LaYRu4Sb4 (C2/m)

This crystal was modelled from LaYRu4P4 (C2/m; itself made from YRu2P2 by substitution) by replacing P by Sb.

The geometry is from PBE (VASP, 450 eV cutoff) under symmetry constraints. Values from the machine-learned potential MACE-MPA-0 follow a separate relaxation.

Computing times, on virtual CPUs of a shared server
Method | k-points | One run
PBE (VASP) | 9×9×5 | 4.1 min on 8 CPUs
MS2 (VASP) | 9×9×5 | 34 min on 8 CPUs
MACE-MPA-0 | n/a | under 1 s on 1 CPU
One run is the wall time to compute the 10-atom cell from scratch, at fixed geometry with those k-points, plus any analysis of its bands, orbitals and charges, which differs between methods.

The density of states is a broadened average over interpolated bands, and can be 20% or more from the value at the Fermi level itself.

data_LaYRu4Sb4
_symmetry_space_group_name_H-M 'C2/m'
_symmetry_Int_Tables_number 12
_cell_length_a 11.925
_cell_length_b 4.44
_cell_length_c 8.867
_cell_angle_alpha 90
_cell_angle_beta 111.84
_cell_angle_gamma 90
loop_
_atom_site_label
_atom_site_fract_x
_atom_site_fract_y
_atom_site_fract_z
Sb1 0.3689 0 0.1849
Sb2 0.6309 0 0.3159
Y1 0 0 0.5
Ru1 0.7514 0 0.1266
Ru2 0.2508 0 0.3762
La1 0 0 0

Property | Method and value
Formation energy (eV/atom) | PBE gives −0.437, MACE-MPA-0 gives −0.481
Volume per atom (Å³) | PBE gives 21.79, MACE-MPA-0 gives 21.39
Bulk modulus (GPa) | MACE-MPA-0 gives 112
Density of states at E_F (states/eV per atom) | PBE gives 0.49

It has no band gap in PBE, and the states at the Fermi level are mainly Ru d.

At 0 K, MACE-MPA-0 finds a vibration that is very soft or unstable.